Cs2RbCl3 (I4/mmm)

The starting structure is that of CsCl (Fm-3m), with 1/3 of the Cs replaced by Rb in one ordered arrangement.

How was it computed?
The geometry is from PBE (our DFT code, 420 eV cutoff) under symmetry constraints. Single-point runs followed with the hybrid HSE06@PBE (GPAW) and r2SCAN+D4+SOC (our DFT code). Values from the machine-learned potential SevenNet-l3i5 follow a separate relaxation.

Where are the atoms?
data_Cs2RbCl3
_symmetry_space_group_name_H-M 'I4/mmm'
_symmetry_Int_Tables_number 139
_cell_length_a 4.93
_cell_length_b 4.93
_cell_length_c 20.847
_cell_angle_alpha 90
_cell_angle_beta 90
_cell_angle_gamma 90
loop_
_atom_site_label
_atom_site_fract_x
_atom_site_fract_y
_atom_site_fract_z
Cl1 0 0 0.5
Cl2 0 0 0.1621
Rb1 0 0 0
Cs1 0 0 0.334

Cs has 6 Cl at 3.46 to 3.59 Å; Rb has 6 Cl at 3.38 to 3.49 Å.

What is known of its stability?
At 0 K, PBE finds no imaginary vibration at the zone centre.

What does the calculation predict?
Property | Method and value
Band gap (eV) | PBE gives 4.79, HSE06@PBE gives 6.05, r2SCAN+D4+SOC gives 5.31
Formation energy (eV/atom) | PBE gives −2.000, SevenNet-l3i5 gives −1.988
Volume per atom (Å³) | PBE gives 42.22, SevenNet-l3i5 gives 42.51
Mean static permittivity | PBE gives 6.7
Bulk modulus (GPa) | PBE gives 13, SevenNet-l3i5 gives 9
Harmonic-mean electron mass (m_e) | PBE gives 0.434
Mean electronic permittivity | PBE gives 2.34
Shear modulus (GPa) | PBE gives 6, SevenNet-l3i5 gives 4
Highest TO phonon at Γ (cm⁻¹) | PBE gives 125, SevenNet-l3i5 gives 125

In PBE the gap is direct; the valence edge is mainly Cl p.

Computing times, on virtual CPUs of a shared Intel Xeon (Granite Rapids) server
Method | k-points | One run
PBE (our DFT code) | 5×5×5 | 56 s on 1 CPU
r2SCAN+D4+SOC (our DFT code) | 5×5×5 | 7.8 min on 1 CPU
HSE06@PBE (GPAW) | 3×3×3 | not given
SevenNet-l3i5 | n/a | 1.5 s on 1 CPU
One run is the wall time to compute the 6-atom cell from scratch, at fixed geometry with those k-points, plus any analysis of its bands, orbitals and charges, which differs between methods.